Ti2Pt3Se10 (P-3m1)

The starting structure is that of PtSe2 (P-3m1), with 2/5 of the Pt replaced by Ti in one ordered arrangement.

PBE+D3(BJ): plane-wave DFT (VASP), gave the structure

Computing times, on virtual CPUs of a shared server
Method | k-points | One run
PBE+D3(BJ) (VASP) | 9×9×1 | 5.7 min on 2 CPUs
One run is the wall time to compute the 15-atom cell from scratch, at fixed geometry with those k-points, plus any analysis of its bands, orbitals and charges, which differs between methods.

The density of states is a broadened average over interpolated bands, and can be 20% or more from the value at the Fermi level itself.

Property | PBE+D3(BJ)
Formation energy (eV/atom) | −0.651
Volume per atom (Å³) | 20.56
Density of states within 0.4 eV of E_F (states/eV per atom) | 0.31

It has no band gap in PBE+D3(BJ), and the states at the Fermi level are mainly Ti d and Se p. The tight-binding model GFN1-xTB disagrees on the density of states within 0.4 eV of E_F, giving 0.84 states/eV per atom.

{"space_group": "P-3m1 (No. 164)", "abc_angstrom": [3.676, 3.676, 26.358], "angles": [90, 90, 120], "sites": [["Ti", "2c", 0, 0, 0.1074], ["Se", "2d", 0.6667, 0.3333, 0.1638], ["Se", "2d", 0.3333, 0.6667, 0.2594], ["Se", "2d", 0.3333, 0.6667, 0.0519], ["Se", "2d", 0.3333, 0.6667, 0.4495], ["Se", "2d", 0.6667, 0.3333, 0.3604], ["Pt", "2c", 0, 0, 0.3102], ["Pt", "1b", 0, 0, 0.5]]}